Crystal record: VSi4 (Im-3m)

This crystal was derived from MnGa4 (Im-3m) by replacing Mn by V, then replacing Ga by In, then replacing In by Si.

We optimised the atoms and lattice with plane-wave r2SCAN in VASP, keeping the symmetry. We then ran the hybrid HSE06 (VASP) on the result. For comparison we relaxed it with PBEsol (GPAW) and the machine-learned potential MACE-MPA-0.

Computing times, on virtual CPUs of a shared AMD EPYC server
Method | k-points | One run
r2SCAN (VASP) | 9×9×9 | not given
r2SCAN (GPAW) | 9×9×9 | 2.5 min on 2 CPUs
PBEsol (GPAW) | 9×9×9 | 58 s on 2 CPUs
r2SCAN+SOC (VASP) | 9×9×9 | not given
SCAN (GPAW) | 9×9×9 | 2.3 min on 2 CPUs
TASK (VASP) | 9×9×9 | not given
mBEEF (VASP) | 9×9×9 | not given
HSE06 (VASP) | 8×8×8 | not given
MACE-MPA-0 | n/a | under 1 s on 1 CPU
PBEsol+DMFT (w2dynamics) | 14×14×14 | not given
One run is the wall time to compute the 5-atom cell from scratch, at fixed geometry with those k-points, plus any analysis of its bands, orbitals and charges, which differs between methods. HSE06 (VASP) takes its exact exchange from every second k-point along each axis. DMFT's k-points and times are for primitive cells, which can have fewer atoms, and one run covers its bands and all the iterations of its loop.

A machine-learned potential finds that this structure, once disturbed, distorts and gains at least 6 meV per atom. HSE06 tends to make a metal's bands too wide and its moments too large, so a GGA is often nearer to measurement. The density of states is a broadened average over interpolated bands, and can be 20% or more from the value at the Fermi level itself.

data_VSi4
_symmetry_space_group_name_H-M 'Im-3m'
_symmetry_Int_Tables_number 229
_cell_length_a 5.411
_cell_length_b 5.411
_cell_length_c 5.411
_cell_angle_alpha 90
_cell_angle_beta 90
_cell_angle_gamma 90
loop_
_atom_site_label
_atom_site_fract_x
_atom_site_fract_y
_atom_site_fract_z
V1 0 0 0
Si1 0.25 0.25 0.25

Property | r2SCAN | HSE06 | PBEsol | MACE-MPA-0
Formation energy (eV/atom) | 0.094 | n/a | −0.020 | 0.105
Volume per atom (Å³) | 15.84 | n/a | 15.78 | 15.82
Bulk modulus (GPa) | 131 | n/a | 130 | 113
Density of states at E_F (states/eV per atom) | 0.48 | 0.39 | 0.54 | n/a
Shear modulus (GPa) | 81 | n/a | n/a | 52
Debye temperature from elasticity (K) | 639 | n/a | n/a | 515
Highest phonon at Γ (cm⁻¹) | n/a | n/a | 555 | 435

It has no band gap in r2SCAN, and the states at the Fermi level are mainly V d and Si p. It has none in HSE06 either. Dynamical mean-field theory (PBEsol+DMFT in w2dynamics; U = 4.9 eV and J = 0.64 eV on V d) describes the paramagnet at 600 K. Such results depend on U and J. The paramagnet is a Fermi liquid. It has a mass enhancement of 1.1 and no large unscreened d moment.

At 0 K, PBEsol finds no imaginary vibration at the zone centre, though MACE-MPA-0 finds it unstable, with imaginary vibration at the zone centre (down to 58i cm⁻¹). In r2SCAN it is unstable against its elements.